Relaxed structures: In2Ga2AsSb3

In In2Ga2AsSb3, a fraction x of the Sb atoms was replaced by P. Every composition used one cell of 8 atoms with 3 of these sites, and the atoms and the lattice relaxed.

In2Ga2AsSb3 (Pm), relaxed in SOGGA (VASP):
{"group": "Pm", "cell": {"a": 7.187, "b": 4.344, "c": 7.561, "beta": 90.21}, "sites": [["As", "1b", 0.3903, 0.5, 0.6811], ["Ga", "1a", 0.4932, 0, 0.8251], ["Ga", "1a", 0.9928, 0, 0.1608], ["In", "1b", 0.0236, 0.5, 0.6705], ["In", "1b", 0.4941, 0.5, 0.3455], ["Sb", "1a", 0.3596, 0, 0.1518], ["Sb", "1a", 0.8622, 0, 0.8386], ["Sb", "1b", 0.8837, 0.5, 0.3265]]}

In2Ga2AsSb3 (Pm), relaxed in MS2 (VASP):
{"group": "Pm", "cell": {"a": 7.213, "b": 4.355, "c": 7.596, "beta": 90.23}, "sites": [["As", "1b", 0.3907, 0.5, 0.6856], ["Ga", "1a", 0.4917, 0, 0.8335], ["Ga", "1a", 0.9917, 0, 0.1535], ["In", "1b", 0.0237, 0.5, 0.6652], ["In", "1b", 0.4969, 0.5, 0.35], ["Sb", "1a", 0.3586, 0, 0.1581], ["Sb", "1a", 0.8613, 0, 0.833], ["Sb", "1b", 0.8851, 0.5, 0.321]]}

In2Ga2AsSb3 (Pm), relaxed in HISS (our DFT code):
{"group": "Pm", "cell": {"a": 7.192, "b": 4.352, "c": 7.554, "beta": 90.15}, "sites": [["As", "1b", 0.3888, 0.5, 0.6787], ["Ga", "1a", 0.4951, 0, 0.8251], ["Ga", "1a", 0.9927, 0, 0.1635], ["In", "1b", 0.0212, 0.5, 0.6718], ["In", "1b", 0.4945, 0.5, 0.3421], ["Sb", "1a", 0.3599, 0, 0.1518], ["Sb", "1a", 0.8638, 0, 0.84], ["Sb", "1b", 0.8838, 0.5, 0.3271]]}

In2Ga2AsSb3 (Pm), relaxed in LDA (CP2K):
{"group": "Pm", "cell": {"a": 7.161, "b": 4.326, "c": 7.526, "beta": 90.18}, "sites": [["As", "1b", 0.3894, 0.5, 0.6808], ["Ga", "1a", 0.4939, 0, 0.8258], ["Ga", "1a", 0.9936, 0, 0.161], ["In", "1b", 0.0222, 0.5, 0.67], ["In", "1b", 0.4944, 0.5, 0.345], ["Sb", "1a", 0.3599, 0, 0.1523], ["Sb", "1a", 0.8628, 0, 0.8391], ["Sb", "1b", 0.8835, 0.5, 0.3261]]}

In2Ga2AsSb2P (Pm), relaxed in r2SCAN (our DFT code):
{"group": "Pm", "cell": {"a": 7.081, "b": 4.236, "c": 7.43, "beta": 90.09}, "sites": [["As", "1b", 0.3854, 0.5, 0.3286], ["Ga", "1a", 0.4855, 0, 0.1758], ["Ga", "1a", 0.9854, 0, 0.8173], ["In", "1b", 0.0116, 0.5, 0.3496], ["In", "1b", 0.5251, 0.5, 0.6581], ["P", "1b", 0.888, 0.5, 0.6748], ["Sb", "1a", 0.3598, 0, 0.842], ["Sb", "1a", 0.8589, 0, 0.1538]]}

In2Ga2AsSb2P (Pm), relaxed in PBEsol (our DFT code):
{"group": "Pm", "cell": {"a": 7.045, "b": 4.222, "c": 7.393, "beta": 90.1}, "sites": [["As", "1b", 0.3854, 0.5, 0.329], ["Ga", "1a", 0.485, 0, 0.1763], ["Ga", "1a", 0.9851, 0, 0.8165], ["In", "1b", 0.0113, 0.5, 0.3496], ["In", "1b", 0.5257, 0.5, 0.6585], ["P", "1b", 0.8883, 0.5, 0.6748], ["Sb", "1a", 0.3599, 0, 0.8419], ["Sb", "1a", 0.859, 0, 0.1534]]}

In2Ga2AsSb2P (Pm), relaxed in SOGGA (VASP):
{"group": "Pm", "cell": {"a": 7.018, "b": 4.204, "c": 7.365, "beta": 90.11}, "sites": [["As", "1b", 0.3855, 0.5, 0.3294], ["Ga", "1a", 0.4846, 0, 0.1766], ["Ga", "1a", 0.9846, 0, 0.8157], ["In", "1b", 0.0115, 0.5, 0.3497], ["In", "1b", 0.5264, 0.5, 0.6587], ["P", "1b", 0.8888, 0.5, 0.6748], ["Sb", "1a", 0.3595, 0, 0.842], ["Sb", "1a", 0.8587, 0, 0.153]]}

In2Ga2AsSb2P (Pm), relaxed in MS2 (VASP):
{"group": "Pm", "cell": {"a": 7.047, "b": 4.218, "c": 7.409, "beta": 90.09}, "sites": [["As", "1b", 0.3836, 0.5, 0.67], ["Ga", "1a", 0.4848, 0, 0.8224], ["Ga", "1a", 0.989, 0, 0.1841], ["In", "1b", 0.008, 0.5, 0.6526], ["In", "1b", 0.5255, 0.5, 0.3414], ["P", "1b", 0.8891, 0.5, 0.325], ["Sb", "1a", 0.3615, 0, 0.1561], ["Sb", "1a", 0.8581, 0, 0.8484]]}

In2Ga2AsSb2P (Pm), relaxed in HSE06 (our DFT code):
{"group": "Pm", "cell": {"a": 7.055, "b": 4.242, "c": 7.418, "beta": 90.09}, "sites": [["As", "1b", 0.3852, 0.5, 0.3293], ["Ga", "1a", 0.4852, 0, 0.1763], ["Ga", "1a", 0.986, 0, 0.8175], ["In", "1b", 0.0101, 0.5, 0.3477], ["In", "1b", 0.524, 0.5, 0.6596], ["P", "1b", 0.8879, 0.5, 0.674], ["Sb", "1a", 0.3612, 0, 0.8414], ["Sb", "1a", 0.8599, 0, 0.1542]]}

In2Ga2AsSb2P (Pm), relaxed in HISS (our DFT code):
{"group": "Pm", "cell": {"a": 7.018, "b": 4.209, "c": 7.375, "beta": 90.08}, "sites": [["As", "1b", 0.3851, 0.5, 0.3291], ["Ga", "1a", 0.4855, 0, 0.1761], ["Ga", "1a", 0.986, 0, 0.8176], ["In", "1b", 0.0106, 0.5, 0.3483], ["In", "1b", 0.524, 0.5, 0.659], ["P", "1b", 0.8876, 0.5, 0.674], ["Sb", "1a", 0.361, 0, 0.8416], ["Sb", "1a", 0.8598, 0, 0.1543]]}

In2Ga2AsSb2P (Pm), relaxed in LDA (CP2K):
{"group": "Pm", "cell": {"a": 6.994, "b": 4.192, "c": 7.333, "beta": 90.1}, "sites": [["As", "1b", 0.3851, 0.5, 0.3283], ["Ga", "1a", 0.4857, 0, 0.1755], ["Ga", "1a", 0.9856, 0, 0.8173], ["In", "1b", 0.0109, 0.5, 0.3497], ["In", "1b", 0.5249, 0.5, 0.6583], ["P", "1b", 0.8881, 0.5, 0.6755], ["Sb", "1a", 0.3601, 0, 0.8414], ["Sb", "1a", 0.8593, 0, 0.1541]]}

In2Ga2AsSbP2 (Pm), relaxed in MS2 (VASP):
{"group": "Pm", "cell": {"a": 6.787, "b": 4.17, "c": 7.194, "beta": 90.19}, "sites": [["As", "1b", 0.3912, 0.5, 0.6823], ["Ga", "1a", 0.0114, 0, 0.1465], ["Ga", "1a", 0.5107, 0, 0.8402], ["In", "1b", 0.0009, 0.5, 0.6951], ["In", "1b", 0.4757, 0.5, 0.3192], ["P", "1a", 0.3609, 0, 0.1401], ["P", "1a", 0.8628, 0, 0.8521], ["Sb", "1b", 0.886, 0.5, 0.3245]]}

In2Ga2AsSbP2 (Pm), relaxed in HISS (our DFT code):
{"group": "Pm", "cell": {"a": 6.775, "b": 4.138, "c": 7.175, "beta": 90.17}, "sites": [["As", "1b", 0.3901, 0.5, 0.6853], ["Ga", "1a", 0.0122, 0, 0.1416], ["Ga", "1a", 0.5097, 0, 0.845], ["In", "1b", 0.0015, 0.5, 0.6907], ["In", "1b", 0.476, 0.5, 0.3238], ["P", "1a", 0.3617, 0, 0.1455], ["P", "1a", 0.8632, 0, 0.8471], ["Sb", "1b", 0.8852, 0.5, 0.3209]]}

In2Ga2AsP3 (Pm), relaxed in r2SCAN (our DFT code):
{"group": "Pm", "cell": {"a": 6.645, "b": 4.034, "c": 7.016, "beta": 90.1}, "sites": [["As", "1b", 0.3874, 0.5, 0.3206], ["Ga", "1a", 0.0019, 0, 0.8387], ["Ga", "1a", 0.5028, 0, 0.1546], ["In", "1b", 0.5049, 0.5, 0.6776], ["In", "1b", 0.992, 0.5, 0.3298], ["P", "1a", 0.3605, 0, 0.8477], ["P", "1a", 0.8599, 0, 0.1484], ["P", "1b", 0.8902, 0.5, 0.6827]]}

In2Ga2AsP3 (Pm), relaxed in PBEsol (our DFT code):
{"group": "Pm", "cell": {"a": 6.619, "b": 4.022, "c": 6.987, "beta": 90.1}, "sites": [["As", "1b", 0.3872, 0.5, 0.3208], ["Ga", "1a", 0.0019, 0, 0.8383], ["Ga", "1a", 0.5027, 0, 0.1546], ["In", "1b", 0.5052, 0.5, 0.6778], ["In", "1b", 0.9915, 0.5, 0.33], ["P", "1a", 0.3607, 0, 0.8471], ["P", "1a", 0.8602, 0, 0.1486], ["P", "1b", 0.8902, 0.5, 0.6827]]}

In2Ga2AsP3 (Pm), relaxed in SOGGA (VASP):
{"group": "Pm", "cell": {"a": 6.593, "b": 4.007, "c": 6.962, "beta": 90.1}, "sites": [["As", "1b", 0.3873, 0.5, 0.321], ["Ga", "1a", 0.0019, 0, 0.8382], ["Ga", "1a", 0.5027, 0, 0.1544], ["In", "1b", 0.5056, 0.5, 0.6782], ["In", "1b", 0.9912, 0.5, 0.3299], ["P", "1a", 0.3604, 0, 0.8472], ["P", "1a", 0.86, 0, 0.1483], ["P", "1b", 0.8906, 0.5, 0.6828]]}

In2Ga2AsP3 (Pm), relaxed in MS2 (VASP):
{"group": "Pm", "cell": {"a": 6.634, "b": 4.014, "c": 7.016, "beta": 90.07}, "sites": [["As", "1b", 0.3901, 0.5, 0.3227], ["Ga", "1a", 0.5007, 0, 0.1546], ["Ga", "1a", 0.9976, 0, 0.8389], ["In", "1b", 0.5073, 0.5, 0.6795], ["In", "1b", 0.9958, 0.5, 0.3271], ["P", "1a", 0.3581, 0, 0.8492], ["P", "1a", 0.8581, 0, 0.1476], ["P", "1b", 0.8919, 0.5, 0.6804]]}

In2Ga2AsP3 (Pm), relaxed in HSE06 (our DFT code):
{"group": "Pm", "cell": {"a": 6.646, "b": 4.039, "c": 7.025, "beta": 90.1}, "sites": [["As", "1b", 0.387, 0.5, 0.3213], ["Ga", "1a", 0.0018, 0, 0.8382], ["Ga", "1a", 0.5027, 0, 0.155], ["In", "1b", 0.5047, 0.5, 0.6776], ["In", "1b", 0.9916, 0.5, 0.3298], ["P", "1a", 0.3614, 0, 0.847], ["P", "1a", 0.8608, 0, 0.1491], ["P", "1b", 0.8896, 0.5, 0.682]]}

In2Ga2AsP3 (Pm), relaxed in HISS (our DFT code):
{"group": "Pm", "cell": {"a": 6.605, "b": 4.01, "c": 6.978, "beta": 90.09}, "sites": [["As", "1b", 0.3869, 0.5, 0.3211], ["Ga", "1a", 0.0018, 0, 0.8383], ["Ga", "1a", 0.5028, 0, 0.155], ["In", "1b", 0.5046, 0.5, 0.6774], ["In", "1b", 0.9919, 0.5, 0.3299], ["P", "1a", 0.3614, 0, 0.8471], ["P", "1a", 0.8608, 0, 0.1492], ["P", "1b", 0.8894, 0.5, 0.682]]}

In2Ga2AsP3 (Pm), relaxed in LDA (CP2K):
{"group": "Pm", "cell": {"a": 6.579, "b": 3.994, "c": 6.941, "beta": 90.09}, "sites": [["As", "1b", 0.387, 0.5, 0.3206], ["Ga", "1a", 0.0021, 0, 0.8385], ["Ga", "1a", 0.5029, 0, 0.1544], ["In", "1b", 0.5051, 0.5, 0.6773], ["In", "1b", 0.9916, 0.5, 0.3304], ["P", "1a", 0.3607, 0, 0.8471], ["P", "1a", 0.8601, 0, 0.1487], ["P", "1b", 0.89, 0.5, 0.6831]]}
